Relaxed structures: Hf2ZrCN2

In Hf2ZrCN2, every Zr atom was replaced by Ti, V or Nb. Each began in the structure of Hf2ZrCN2, and the atoms and the lattice relaxed within its symmetry.

Hf2TiCN2 (P3m1), relaxed in PBEsol:
{"group": "P3m1", "cell": {"a": 3.158, "c": 7.649}, "sites": [["C", "1a", 0, 0, 0.5113], ["Hf", "1a", 0, 0, 0.9904], ["Hf", "1b", "1/3", "2/3", 0.3436], ["N", "1b", "1/3", "2/3", 0.8295], ["N", "1c", "2/3", "1/3", 0.1609], ["Ti", "1c", "2/3", "1/3", 0.6644]]}

Hf2VCN2 (P3m1), relaxed in PBEsol:
{"group": "P3m1", "cell": {"a": 3.143, "c": 7.489}, "sites": [["C", "1a", 0, 0, 0.5193], ["Hf", "1a", 0, 0, 0.9832], ["Hf", "1b", "1/3", "2/3", 0.3494], ["N", "1b", "1/3", "2/3", 0.8251], ["N", "1c", "2/3", "1/3", 0.1605], ["V", "1c", "2/3", "1/3", 0.6625]]}

Hf2NbCN2 (P3m1), relaxed in r2SCAN:
{"group": "P3m1", "cell": {"a": 3.207, "c": 7.807}, "sites": [["C", "1a", 0, 0, 0.5026], ["Hf", "1a", 0, 0, 0.9928], ["Hf", "1b", "1/3", "2/3", 0.3423], ["N", "1b", "1/3", "2/3", 0.8401], ["N", "1c", "2/3", "1/3", 0.1596], ["Nb", "1c", "2/3", "1/3", 0.6625]]}

Hf2NbCN2 (P3m1), held on the lattice of Hf2ZrCN2, relaxed in PBEsol:
{"group": "P3m1", "cell": {"a": 3.228, "c": 7.885}, "sites": [["C", "1a", 0, 0, 0.504], ["Hf", "1a", 0, 0, 0.9928], ["Hf", "1b", "1/3", "2/3", 0.3419], ["N", "1b", "1/3", "2/3", 0.8381], ["N", "1c", "2/3", "1/3", 0.1601], ["Nb", "1c", "2/3", "1/3", 0.663]]}

Hf2NbCN2 (P3m1), held on the lattice of Hf2ZrCN2, relaxed in r2SCAN:
{"group": "P3m1", "cell": {"a": 3.248, "c": 7.946}, "sites": [["C", "1a", 0, 0, 0.502], ["Hf", "1a", 0, 0, 0.9922], ["Hf", "1b", "1/3", "2/3", 0.3439], ["N", "1b", "1/3", "2/3", 0.8425], ["N", "1c", "2/3", "1/3", 0.1585], ["Nb", "1c", "2/3", "1/3", 0.6608]]}
